Computed properties of Pd2FeCo (Imm2)

This crystal was modelled from Mn2FeCo (Imm2; itself made from Fe by substitution) by replacing Mn by Pd.

Method
Structure relaxed by PBEsol in the program VASP. Also run on that structure: the hybrid HSE06 (our DFT code). Relaxed separately: r2SCAN (our DFT code).

Computing times, on virtual CPUs of a shared AMD EPYC server
Method | k-points | One run
PBEsol (VASP) | 13×13×13 | not given
r2SCAN (our DFT code) | 13×13×13 | 2.7 min on 1 CPU
HSE06 (our DFT code) | 11×11×11 | 54 s on 16 CPUs
HSE03 (our DFT code) | 11×11×11 | 79 s on 16 CPUs
RPA@PBEsol (VASP) | n/a | not given
PBEsol+DMFT (w2dynamics) | 14×14×14 | not given
One run is the wall time to compute the 4-atom cell from scratch, at fixed geometry with those k-points, plus any analysis of its bands, orbitals and charges, which differs between methods. The RPA's time for a cell covers about twenty starts of its program, on the primitive cell and several k-meshes, which count as one run. DMFT's k-points and times are for primitive cells, which can have fewer atoms, and one run covers its bands and all the iterations of its loop.

A machine-learned potential finds that this structure, once disturbed, distorts and gains at least 34 meV per atom. The anisotropy is the energy with the spins across an axis, as a mean over such directions, less that with them along it. Here that axis is the orthorhombic axis of 8.65 Å. It is the spin-orbit part alone, with no dipolar or shape energy, for a perfectly ordered crystal at 0 K, from the magnetic force theorem on a finer k-mesh than the one listed (in the first method, 23×23×23). In tests on 17 metals, PBEsol gave the measured sign for 16, but came within a factor of two for only 10. HSE06 tends to make a metal's bands too wide and its moments too large, so a GGA is often nearer to measurement. The spins were started parallel, and another order may lie lower.

Properties
Method | Formation energy (eV/atom) | Spin moment per atom (μB) | Volume per atom (Å³) | Magnetocrystalline anisotropy (positive for an easy axis), in meV/atom
PBEsol | 0.057 | 1.33 | 13.04 | −0.128
HSE06 | n/a | 1.53 | n/a | n/a
r2SCAN | −0.055 | 1.47 | 13.58 | −0.011

It has no band gap in PBEsol, and the states at the Fermi level are mainly Co d and Pd d. It has none in HSE06 or HSE03 either. The machine-learned potential SevenNet-0 has no result, as it relaxes the parent to another structure. Dynamical mean-field theory (PBEsol+DMFT in w2dynamics; U = 7.3 eV and J = 0.88 eV on Co d; U = 6.6 eV and J = 0.82 eV on Fe d; U = 5.1 eV and J = 0.7 eV on Pd d) describes the paramagnet at 600 K. Such results depend on U and J. The paramagnet is a bad metal, in which d electrons of Fe scatter too strongly to form quasiparticles, so it has no mass enhancement. It has unscreened d moments of up to 2.7 μB.

Stability
At 0 K, PBEsol in our DFT code finds it unstable, with imaginary vibration at the zone centre (down to 47i cm⁻¹). In PBEsol it is unstable against its elements. The RPA's numerical error is about 5 meV per atom in a crystal with a clear gap and 15 in one without (40 in a magnetic metal), or at times three times that, so it doesn't resolve smaller differences. Its formation energies count from magnetic elements whose own energies can be 0.1 to 0.2 eV per atom off. In RPA@PBEsol (VASP), at the PBEsol geometry and so with some strain energy, this crystal's formation energy from the elements is −0.059 eV/atom.

Structure
The crystal is orthorhombic, Imm2 (No. 44), with a = 2.787 Å, b = 4.328 Å, c = 8.651 Å. Its sites are Pd 2a (0, 0, 0.485), 2b (0, 1/2, 0.266); Fe 2a (0, 0, 0.019); Co 2b (1/2, 0, 0.230).